Relaxed structures: HfNbN2

One point defect at a time was put into HfNbN2: Nb vacancy; Nb-on-Hf antisite. The perfect cell has 32 atoms. Its lattice was held, and the atoms relaxed.

A neutral Nb vacancy in HfNbN2 (Pmma), 32-atom cell, relaxed in PBE:
{"group": "Fmm2", "cell": {"a": 11.029, "b": 12.281, "c": 10.635}, "sites": [["Hf", "8c", 0, 0.1207, 0.7037], ["Hf", "8c", 0, 0.1272, 0.2077], ["Hf", "16e", 0.2461, 0.1231, 0.5376], ["N", "8d", 0.1231, 0, 0.1228], ["N", "8d", 0.1308, 0, 0.6325], ["N", "16e", 0.1238, 0.2493, 0.6186], ["N", "16e", 0.1252, 0.1247, 0.8721], ["N", "16e", 0.1277, 0.1319, 0.3682], ["Nb", "4a", 0, 0, 0.9545], ["Nb", "8b", 0.25, 0.25, 0.2859], ["Nb", "8c", 0, 0.248, 0.4502], ["Nb", "8d", 0.2429, 0, 0.2917]]}

A neutral Nb-on-Hf antisite in HfNbN2 (Pmma), 32-atom cell, relaxed in PBE:
{"group": "Fmm2", "cell": {"a": 11.029, "b": 12.281, "c": 10.635}, "sites": [["Hf", "4a", 0, 0, 0.0797], ["Hf", "8b", 0.25, 0.25, 0.4122], ["Hf", "8c", 0, 0.2482, 0.5804], ["Hf", "8d", 0.2499, 0, 0.9129], ["N", "8d", 0.1241, 0, 0.7439], ["N", "8d", 0.1245, 0, 0.2473], ["N", "16e", 0.1245, 0.1233, 0.4971], ["N", "16e", 0.1245, 0.1254, 0.9959], ["N", "16e", 0.1249, 0.2497, 0.7464], ["Nb", "4a", 0, 0, 0.5818], ["Nb", "8c", 0, 0.1243, 0.8271], ["Nb", "8c", 0, 0.1244, 0.3308], ["Nb", "16e", 0.2492, 0.1248, 0.1637]]}
